Relaxed structures: Ba2InO3Br

Films of Ba2InO3Br with (100) faces were cut to different thicknesses. Each has the bulk's composition, and bare surfaces. The in-plane lattice was held at the bulk's, and all atoms relaxed.

Ba2InO3Br (P4/nmm), relaxed in HSE06:
{"group": "P4/nmm", "origin": 2, "cell": {"a": 4.249, "c": 15.749}, "sites": [["Ba", "2c", 0.25, 0.25, 0.6665], ["Ba", "2c", 0.25, 0.25, 0.9101], ["Br", "2c", 0.25, 0.25, 0.4186], ["In", "2c", 0.25, 0.25, 0.2027], ["O", "2c", 0.25, 0.25, 0.0707], ["O", "4f", 0.25, 0.75, 0.2252]]}

The (100) surface of Ba2InO3Br (P4/nmm), 4.2 Å film, relaxed in HSE06:
14
Lattice="4.2487 0 0 0 15.7771 0 0 0 15.12" pbc="T T F"
Br 2.124 8.401 5.785
O 0 12.604 5.96
In 2.124 12.806 6.171
Ba 2.124 1.513 6.871
O 2.124 14.746 6.929
O 0 4.07 7.217
Ba 0 10.206 7.536
Ba 2.124 5.571 7.584
O 2.124 11.707 7.903
O 0 1.031 8.191
Ba 0 14.265 8.249
In 0 2.971 8.949
O 2.124 3.173 9.16
Br 0 7.376 9.335

The (100) surface of Ba2InO3Br (P4/nmm), 4.2 Å film, relaxed in PBEsol:
14
Lattice="4.2393 0 0 0 15.3143 0 0 0 15.12" pbc="T T F"
Br 2.12 8.878 6.073
O 0 3.999 6.448
Ba 2.12 1.353 6.63
O 0 11.946 6.652
In 2.12 12.082 6.733
Ba 2.12 5.436 6.77
O 2.12 14.164 7.13
O 0 1.15 7.99
In 0 3.233 8.387
Ba 0 9.879 8.35
O 2.12 3.368 8.468
Ba 0 13.962 8.49
O 2.12 11.315 8.672
Br 0 6.437 9.047

The (100) surface of Ba2InO3Br (P4/nmm), 4.2 Å film, relaxed in r2SCAN:
14
Lattice="4.2605 0 0 0 15.6124 0 0 0 15.12" pbc="T T F"
Br 2.13 8.578 5.857
O 0 12.336 6.182
In 2.13 12.558 6.334
Ba 2.13 1.479 6.773
O 0 3.982 6.935
O 2.13 14.551 6.959
Ba 2.13 5.51 7.28
Ba 0 10.102 7.84
O 0 1.061 8.161
O 2.13 11.63 8.185
Ba 0 14.134 8.347
In 0 3.054 8.786
O 2.13 3.276 8.938
Br 0 7.034 9.263

The (100) surface of Ba2InO3Br (P4/nmm), 6.4 Å film, relaxed in HSE06:
21
Lattice="4.2487 0 0 0 15.7771 0 0 0 17.24" pbc="T T F"
Br 2.124 8.681 6.349
O 0 3.664 6.481
Ba 2.124 5.273 6.469
O 0 12.377 6.595
In 2.124 12.725 6.662
Ba 2.124 1.428 6.756
O 2.124 14.785 6.901
O 0 1.294 8.62
In 0 3.426 8.62
O 2.124 3.625 8.62
Br 0 6.471 8.62
Ba 0 10.276 8.62
O 2.124 11.942 8.62
Ba 0 14.391 8.62
O 2.124 14.785 10.339
Ba 2.124 1.428 10.484
O 0 12.377 10.645
In 2.124 12.725 10.578
O 0 3.664 10.759
Ba 2.124 5.273 10.771
Br 2.124 8.681 10.891

The (100) surface of Ba2InO3Br (P4/nmm), 6.4 Å film, relaxed in PBEsol:
21
Lattice="4.2393 0 0 0 15.3143 0 0 0 17.24" pbc="T T F"
Br 2.12 8.519 6.331
O 0 3.612 6.475
Ba 2.12 5.191 6.475
O 0 11.908 6.632
In 2.12 12.251 6.632
Ba 2.12 1.394 6.772
O 2.12 14.323 6.896
O 0 1.241 8.62
In 0 3.38 8.62
O 2.12 3.589 8.62
Br 0 6.386 8.62
Ba 0 9.91 8.62
O 2.12 11.53 8.62
Ba 0 13.891 8.62
O 2.12 14.323 10.344
Ba 2.12 1.394 10.468
O 0 11.908 10.607
In 2.12 12.251 10.608
O 0 3.612 10.765
Ba 2.12 5.191 10.765
Br 2.12 8.519 10.909

The (100) surface of Ba2InO3Br (P4/nmm), 6.4 Å film, relaxed in r2SCAN:
21
Lattice="4.2605 0 0 0 15.6124 0 0 0 17.24" pbc="T T F"
Br 2.13 8.668 6.305
O 0 3.653 6.476
Ba 2.13 5.263 6.452
O 0 12.189 6.606
In 2.13 12.528 6.634
Ba 2.13 1.408 6.748
O 2.13 14.599 6.884
O 0 1.277 8.62
In 0 3.414 8.62
O 2.13 3.625 8.62
Br 0 6.472 8.62
Ba 0 10.131 8.62
O 2.13 11.798 8.62
Ba 0 14.189 8.62
O 2.13 14.599 10.356
Ba 2.13 1.408 10.492
O 0 12.189 10.634
In 2.13 12.528 10.605
O 0 3.653 10.764
Ba 2.13 5.263 10.788
Br 2.13 8.668 10.935

The (100) surface of Ba2InO3Br (P4/nmm), 8.5 Å film, relaxed in HSE06:
28
Lattice="4.2487 0 0 0 15.7771 0 0 0 19.36" pbc="T T F"
Br 2.124 8.621 6.072
O 0 12.673 6.241
In 2.124 13.066 6.401
O 0 3.822 6.831
Ba 2.124 5.402 6.901
Ba 2.124 1.716 6.985
O 2.124 15.016 6.987
Ba 0 10.476 7.898
O 2.124 12.069 8.239
Ba 0 14.484 8.568
O 0 1.332 8.726
In 0 3.46 8.97
O 2.124 3.641 8.965
Br 0 6.513 9.1
Br 2.124 9.265 10.26
O 0 12.136 10.395
In 2.124 12.317 10.39
O 2.124 14.445 10.634
Ba 2.124 1.293 10.792
O 0 3.708 11.121
Ba 2.124 5.301 11.462
O 0 0.761 12.373
Ba 0 14.061 12.375
Ba 0 10.375 12.459
O 2.124 11.955 12.529
In 0 2.711 12.959
O 2.124 3.104 13.119
Br 0 7.156 13.288

The (100) surface of Ba2InO3Br (P4/nmm), 8.5 Å film, relaxed in PBEsol:
28
Lattice="4.2393 0 0 0 15.3143 0 0 0 19.36" pbc="T T F"
Br 2.12 8.495 6.086
O 0 12.116 6.433
In 2.12 12.479 6.509
O 0 3.721 6.683
Ba 2.12 5.267 6.727
Ba 2.12 1.594 6.939
O 2.12 14.46 7.052
Ba 0 9.99 8.121
O 2.12 11.573 8.406
O 0 1.269 8.642
Ba 0 13.97 8.621
In 0 3.41 8.83
O 2.12 3.608 8.82
Br 0 6.461 8.864
Br 2.12 8.853 10.496
O 0 11.706 10.54
In 2.12 11.904 10.53
Ba 2.12 1.344 10.739
O 2.12 14.045 10.718
O 0 3.741 10.954
Ba 2.12 5.325 11.239
O 0 0.854 12.308
Ba 0 13.721 12.421
Ba 0 10.048 12.633
O 2.12 11.594 12.677
In 0 2.835 12.851
O 2.12 3.199 12.927
Br 0 6.819 13.274

The (100) surface of Ba2InO3Br (P4/nmm), 8.5 Å film, relaxed in r2SCAN:
28
Lattice="4.2605 0 0 0 15.6124 0 0 0 19.36" pbc="T T F"
Br 2.13 8.63 6.05
O 0 12.407 6.382
In 2.13 12.775 6.487
O 0 3.767 6.7
Ba 2.13 5.345 6.726
Ba 2.13 1.626 6.917
O 2.13 14.755 7.02
Ba 0 10.234 8.07
O 2.13 11.858 8.378
Ba 0 14.264 8.617
O 0 1.309 8.659
In 0 3.449 8.847
O 2.13 3.648 8.834
Br 0 6.544 8.896
Br 2.13 9.068 10.464
O 0 11.965 10.526
In 2.13 12.163 10.513
Ba 2.13 1.348 10.743
O 2.13 14.303 10.701
O 0 3.754 10.982
Ba 2.13 5.379 11.29
O 0 0.858 12.34
Ba 0 13.987 12.443
Ba 0 10.267 12.633
O 2.13 11.845 12.66
In 0 2.838 12.873
O 2.13 3.205 12.978
Br 0 6.983 13.31

The (100) surface of Ba2InO3Br (P4/nmm), 10.6 Å film, relaxed in HSE06:
35
Lattice="4.2487 0 0 0 15.7771 0 0 0 21.48" pbc="T T F"
Br 2.124 8.742 6.194
O 0 3.686 6.504
Ba 2.124 5.245 6.473
O 0 12.414 6.587
In 2.124 12.767 6.694
Ba 2.124 1.392 6.87
O 2.124 14.774 7.086
Ba 0 10.314 8.351
O 0 1.255 8.626
In 0 3.371 8.617
O 2.124 3.629 8.627
Br 0 6.576 8.567
O 2.124 11.952 8.622
Ba 0 14.322 8.78
Ba 2.124 1.47 10.74
O 0 3.666 10.74
Ba 2.124 5.386 10.74
Br 2.124 9.112 10.74
O 0 12.227 10.74
In 2.124 12.408 10.74
O 2.124 14.585 10.74
Ba 0 14.322 12.7
O 0 1.255 12.854
In 0 3.371 12.863
O 2.124 3.629 12.853
Br 0 6.576 12.913
O 2.124 11.952 12.858
Ba 0 10.314 13.129
O 2.124 14.774 14.394
Ba 2.124 1.392 14.61
In 2.124 12.767 14.786
O 0 12.414 14.893
O 0 3.686 14.976
Ba 2.124 5.245 15.007
Br 2.124 8.742 15.286

The (100) surface of Ba2InO3Br (P4/nmm), 10.6 Å film, relaxed in PBEsol:
35
Lattice="4.2393 0 0 0 15.3143 0 0 0 21.48" pbc="T T F"
Br 2.12 8.574 6.209
O 0 3.627 6.487
Ba 2.12 5.165 6.472
O 0 11.968 6.625
In 2.12 12.298 6.665
Ba 2.12 1.374 6.876
O 2.12 14.316 7.082
Ba 0 9.948 8.412
O 0 1.204 8.614
In 0 3.326 8.611
O 2.12 3.589 8.626
Br 0 6.447 8.562
O 2.12 11.548 8.633
Ba 0 13.861 8.759
Ba 2.12 1.435 10.74
O 0 3.599 10.74
Ba 2.12 5.295 10.74
Br 2.12 8.766 10.74
O 0 11.766 10.74
In 2.12 12.002 10.74
O 2.12 14.174 10.74
Ba 0 13.861 12.721
O 2.12 11.548 12.847
O 0 1.204 12.866
In 0 3.326 12.869
O 2.12 3.589 12.854
Br 0 6.447 12.918
Ba 0 9.948 13.068
O 2.12 14.316 14.398
Ba 2.12 1.374 14.604
In 2.12 12.298 14.815
O 0 11.968 14.855
O 0 3.627 14.993
Ba 2.12 5.165 15.008
Br 2.12 8.574 15.271

The (100) surface of Ba2InO3Br (P4/nmm), 10.6 Å film, relaxed in r2SCAN:
35
Lattice="4.2605 0 0 0 15.6124 0 0 0 21.48" pbc="T T F"
Br 2.13 8.717 6.15
Ba 2.13 5.227 6.439
O 0 3.657 6.486
O 0 12.247 6.588
In 2.13 12.583 6.659
Ba 2.13 1.39 6.846
O 2.13 14.601 7.06
Ba 0 10.169 8.367
Br 0 6.553 8.542
O 0 1.24 8.627
In 0 3.362 8.613
O 2.13 3.628 8.615
O 2.13 11.813 8.618
Ba 0 14.145 8.763
Ba 2.13 1.449 10.74
O 0 3.66 10.74
Ba 2.13 5.379 10.74
Br 2.13 8.972 10.74
O 0 12.025 10.74
In 2.13 12.242 10.74
O 2.13 14.42 10.74
Ba 0 14.145 12.717
O 0 1.24 12.853
In 0 3.362 12.866
O 2.13 3.628 12.865
Br 0 6.553 12.938
O 2.13 11.813 12.862
Ba 0 10.169 13.113
O 2.13 14.601 14.42
Ba 2.13 1.39 14.634
In 2.13 12.583 14.821
O 0 12.247 14.892
O 0 3.657 14.994
Ba 2.13 5.227 15.041
Br 2.13 8.717 15.33
